Relaxed structures: Y6ZrO12

One point defect at a time was put into Y6ZrO12: O vacancy (next to 3 Y and 1 Zr); Y vacancy; O interstitial. The perfect cell has 38 atoms. Its lattice was held, and the atoms relaxed.

Y6ZrO12 (R-3), relaxed in r2SCAN:
{"group": "R-3", "cell": {"a": 9.885, "c": 9.297}, "sites": [["O", "18f", 0.0376, 0.8165, 0.3997], ["O", "18f", 0.0402, 0.8372, 0.8904], ["Y", "18f", 0.0503, 0.7895, 0.652], ["Zr", "3a", 0, 0, 0]]}

Y6ZrO12 (R-3), relaxed in PBEsol:
{"group": "R-3", "cell": {"a": 9.819, "c": 9.241}, "sites": [["O", "18f", 0.038, 0.8166, 0.4001], ["O", "18f", 0.041, 0.837, 0.8906], ["Y", "18f", 0.0505, 0.7892, 0.6517], ["Zr", "3a", 0, 0, 0]]}

A neutral O vacancy (next to 3 Y and 1 Zr) in Y6ZrO12 (R-3), 38-atom cell, relaxed in r2SCAN:
37
Lattice="0 -5.7073 -6.1983 4.9426 -2.8536 6.1983 -4.9426 -2.8536 6.1983" pbc="T T T"
O 1.289 -7.22 -2.495
O -2.011 -5.979 -2.506
O 0.72 -3.777 -2.432
O -0.799 -7.782 -0.747
O -1.246 -4.168 -0.586
O 1.957 -5.42 -0.541
Y 1.515 -7.583 -0.225
Y -2.322 -6.145 -0.161
Y 0.805 -3.443 -0.134
O -0.54 -1.739 0.916
O 3.791 -7.201 1.03
O -3.142 -8.148 1.087
O 1.142 -7.205 1.984
O -1.803 -5.9 2.169
O 0.436 -3.919 2.299
Y 0.87 -9.319 2.919
Y -3.574 -4.656 2.865
Zr 0.121 -5.878 2.968
Y 2.564 -3.272 2.986
Y -0.766 -2.029 3.132
Y -2.614 -8.077 3.317
Y 3.472 -6.763 3.256
O 1.809 -5.431 4.09
O -0.67 -7.255 4.222
O 0.624 -9.681 5.123
O -3.504 -4.199 5.138
O 3.164 -3.197 5.146
Zr 0.042 -11.373 6.158
Y 2.341 -5.348 6.316
Y -0.845 -7.928 6.366
Y -1.569 -3.877 6.553
O 1.246 -7.33 6.769
O 0.726 -3.903 6.777
O -2.07 -6.002 6.885
O -0.796 -7.588 8.667
O 2.108 -5.464 8.687
O -1.262 -4.07 8.754

A neutral O vacancy (next to 3 Y and 1 Zr) in Y6ZrO12 (R-3), 38-atom cell, relaxed in PBEsol:
37
Lattice="0 -5.669 -6.1605 4.9095 -2.8345 6.1605 -4.9095 -2.8345 6.1605" pbc="T T T"
O 1.281 -7.172 -2.48
O -2 -5.942 -2.482
O 0.712 -3.748 -2.416
O -0.79 -7.729 -0.742
O -1.242 -4.139 -0.586
O 1.946 -5.379 -0.548
Y 1.509 -7.534 -0.229
Y -2.309 -6.104 -0.158
Y 0.8 -3.417 -0.137
O -0.54 -1.734 0.912
O 3.759 -7.152 1.024
O -3.115 -8.09 1.079
O 1.155 -7.154 1.971
O -1.799 -5.865 2.161
O 0.434 -3.887 2.277
Y -3.552 -4.625 2.846
Y 0.859 -9.245 2.902
Zr 0.122 -5.84 2.945
Y 2.54 -3.251 2.963
Y -0.762 -2.017 3.118
Y 3.442 -6.714 3.241
Y -2.592 -8.02 3.297
O 1.796 -5.386 4.068
O -0.651 -7.23 4.186
O 0.619 -9.607 5.097
O -3.478 -4.174 5.11
O 3.138 -3.182 5.114
Zr 0.043 -11.3 6.119
Y -0.837 -7.885 6.327
Y 2.328 -5.309 6.283
Y -1.558 -3.852 6.515
O 1.24 -7.277 6.734
O 0.719 -3.87 6.743
O -2.051 -5.969 6.842
O -0.792 -7.541 8.61
O 2.088 -5.419 8.635
O -1.259 -4.048 8.699

A neutral Y vacancy in Y6ZrO12 (R-3), 38-atom cell, relaxed in r2SCAN:
37
Lattice="0 -5.7073 -6.1983 4.9426 -2.8536 6.1983 -4.9426 -2.8536 6.1983" pbc="T T T"
Zr -0.012 -5.671 -6.133
O -2.274 -6.774 -2.808
O -0.748 -7.621 -0.698
O 1.904 -5.431 -0.656
Y 1.547 -7.559 -0.187
O -1.437 -4.242 -0.238
Y 0.716 -3.525 -0.163
Y -2.278 -6.264 -0.03
O 3.605 -7.156 0.832
O -3.134 -8.194 1.046
O -0.619 -1.696 1.053
O 0.913 -7.107 1.882
O -1.833 -6.013 2.092
O 0.667 -3.99 2.07
Y 2.712 -3.332 2.893
Y 0.569 -8.994 2.956
Zr 0.085 -5.721 3.075
Y -3.181 -4.671 3.222
Y -0.508 -2.411 3.198
Y -2.728 -8.145 3.252
O 1.414 -1.7 3.691
O -4.075 -6.518 3.797
O -0.682 -7.444 4.089
O 1.78 -5.329 4.098
O -1.134 -4.348 4.14
O 3.257 -3.298 5.084
O 0.634 -9.539 5.258
O -3.695 -4.199 5.281
Y -0.956 -7.989 6.224
Y 2.412 -5.177 6.16
Y -1.529 -3.948 6.358
O -2.068 -6.068 6.779
O 0.763 -3.874 6.838
O 0.932 -6.985 7.254
O -0.127 -7.105 8.245
O -1.311 -4.137 8.646
O 2.075 -5.09 9.028

A neutral Y vacancy in Y6ZrO12 (R-3), 38-atom cell, relaxed in PBEsol:
37
Lattice="0 -5.669 -6.1605 4.9095 -2.8345 6.1605 -4.9095 -2.8345 6.1605" pbc="T T T"
O -2.26 -6.73 -2.796
O 1.41 -7.355 -2.493
O -0.741 -7.572 -0.702
O 1.888 -5.392 -0.657
Y 1.54 -7.513 -0.19
O -1.427 -4.211 -0.229
Y 0.712 -3.496 -0.164
Y -2.257 -6.221 -0.027
Zr 4.895 -8.457 0.068
O 3.573 -7.108 0.832
O -3.104 -8.137 1.037
O -0.618 -1.684 1.049
O 0.904 -7.062 1.864
O -1.828 -5.983 2.088
O 0.662 -3.959 2.055
Y 0.561 -8.932 2.935
Y 2.687 -3.318 2.874
Zr 0.088 -5.684 3.058
Y -2.705 -8.081 3.233
Y -3.155 -4.638 3.206
Y -0.503 -2.398 3.179
O -4.056 -6.47 3.772
O -0.677 -7.398 4.065
O 1.784 -5.289 4.061
O -1.127 -4.318 4.119
O 3.23 -3.276 5.053
O 0.637 -9.468 5.227
O -3.665 -4.177 5.256
Y 2.402 -5.139 6.117
Y -0.95 -7.945 6.185
Y -1.523 -3.921 6.323
O -2.052 -6.034 6.741
O 0.755 -3.852 6.802
O 0.924 -6.928 7.214
O -0.128 -7.061 8.19
O -1.308 -4.114 8.593
O 2.056 -5.057 8.972

A neutral O interstitial in Y6ZrO12 (R-3), 38-atom cell, relaxed in r2SCAN:
39
Lattice="0 -5.7073 -6.1983 4.9426 -2.8536 6.1983 -4.9426 -2.8536 6.1983" pbc="T T T"
O 0.528 -6.29 -3.23
O 1.262 -7.125 -2.495
O -2.079 -6.048 -2.464
O 0.762 -3.789 -2.452
O -0.678 -7.614 -0.678
O 2.013 -5.42 -0.66
O -1.27 -4.154 -0.61
Y -2.312 -6.136 -0.156
Y 0.786 -3.479 -0.131
Y 1.555 -7.507 -0.004
O -0.715 -1.779 0.949
O -3.086 -8.178 0.954
O 3.749 -7.204 1.062
O 1.201 -7.088 2.107
O -1.749 -6.027 2.07
O 0.629 -3.867 2.142
Y 2.695 -3.343 2.921
Y 0.763 -9.192 2.984
Y -3.437 -4.66 2.951
Zr 0.052 -5.647 3.126
Y -2.45 -7.908 3.161
Y -0.986 -2.285 3.201
Y 3.441 -6.795 3.271
O 1.865 -5.337 4.109
O -1.236 -4.334 4.121
O -0.525 -7.367 4.162
O 3.109 -3.062 5.119
O 0.574 -9.7 5.179
O -3.777 -4.261 5.186
Zr 4.914 -2.864 6.187
Y -0.782 -7.972 6.337
Y 2.258 -5.352 6.329
Y -1.527 -3.927 6.327
O 1.274 -7.339 6.81
O -1.994 -6.047 6.802
O 0.716 -3.819 6.829
O -0.724 -7.637 8.679
O 1.912 -5.422 8.692
O -1.345 -4.089 8.707

A neutral O interstitial in Y6ZrO12 (R-3), 38-atom cell, relaxed in PBEsol:
39
Lattice="0 -5.669 -6.1605 4.9095 -2.8345 6.1605 -4.9095 -2.8345 6.1605" pbc="T T T"
O 0.522 -6.246 -3.211
O 1.26 -7.075 -2.473
O -2.064 -6.012 -2.448
O 0.753 -3.767 -2.439
O -0.672 -7.566 -0.678
O 2.002 -5.38 -0.663
O -1.265 -4.126 -0.611
Y -2.301 -6.097 -0.158
Y 0.78 -3.454 -0.133
Y 1.548 -7.458 -0.005
O -3.061 -8.119 0.949
O -0.706 -1.774 0.946
O 3.716 -7.153 1.054
O 1.202 -7.043 2.098
O -1.739 -5.987 2.055
O 0.622 -3.832 2.131
Y -3.412 -4.634 2.929
Y 2.675 -3.323 2.902
Y 0.758 -9.126 2.963
Y -2.428 -7.851 3.142
Zr 0.053 -5.607 3.107
Y -0.983 -2.275 3.184
Y 3.412 -6.746 3.253
O -0.515 -7.322 4.137
O 1.859 -5.294 4.083
O -1.237 -4.307 4.096
O 0.57 -9.627 5.149
O 3.084 -3.046 5.09
O -3.745 -4.237 5.154
Zr 4.882 -2.845 6.15
Y -0.776 -7.924 6.301
Y 2.246 -5.313 6.293
Y -1.521 -3.898 6.292
O 1.268 -7.288 6.772
O -1.981 -6.011 6.762
O 0.706 -3.791 6.792
O -0.717 -7.59 8.623
O 1.894 -5.382 8.636
O -1.34 -4.065 8.654
